Trigonal Ba2Pt6GeAs from first principles

The starting structure is a calculated one from the Alexandria database (agm004921507).

How was it computed?
Structure relaxed by r2SCAN in our DFT code. Relaxed separately: PBEsol (our DFT code) and the machine-learned potential PET-MAD-S 1.6.

Computing times, on virtual CPUs of a shared AMD EPYC server
Method | k-points | One run
r2SCAN (our DFT code) | 6×6×6 | 1.7 min on 1 CPU
r2SCAN (VASP) | 6×6×6 | not given
PBEsol (our DFT code) | 6×6×6 | 61 s on 1 CPU
HSE06 (our DFT code) | 6×6×6 | 65 s on 8 CPUs
HSEsol (our DFT code) | 6×6×6 | 57 s on 8 CPUs
PET-MAD-S 1.6 | n/a | under 1 s on 1 CPU
One run is the wall time to compute the 10-atom cell from scratch, at fixed geometry with those k-points, plus any analysis of its bands, orbitals and charges, which differs between methods.

The density of states is a broadened average over interpolated bands, and can be 20% or more from the value at the Fermi level itself.

Where are the atoms?
The crystal is trigonal (R-3m). Its primitive cell in extended XYZ format, in Å:
10
Lattice="3.3567 1.938 5.5689 -3.3567 1.938 5.5689 0 -3.876 5.5689" pbc="T T T"
Ge 0 0 0
As 0 0 8.353
Ba 0 0 4.832
Ba 0 0 11.874
Pt -1.991 1.15 7.508
Pt 1.991 -1.15 9.199
Pt 0 -2.299 7.508
Pt 0 2.299 9.199
Pt 1.991 1.15 7.508
Pt -1.991 -1.15 9.199

What does the calculation predict?
Property | r2SCAN | PBEsol | PET-MAD-S 1.6
Formation energy (eV/atom) | −0.747 | −0.629 | −0.753
Volume per atom (Å³) | 21.74 | 21.30 | 21.72
Bulk modulus (GPa) | n/a | 121 | 120
Density of states at E_F (states/eV per atom) | 0.40 | 0.42 | n/a
Shear modulus (GPa) | n/a | 31 | 34
Debye temperature from elasticity (K) | n/a | 190 | 201
Highest phonon at Γ (cm⁻¹) | n/a | 291 | 282

It has no band gap in r2SCAN. It has none in HSE06 or HSEsol either.

What is known of its stability?
At 0 K, PBEsol finds no imaginary vibration at the zone centre.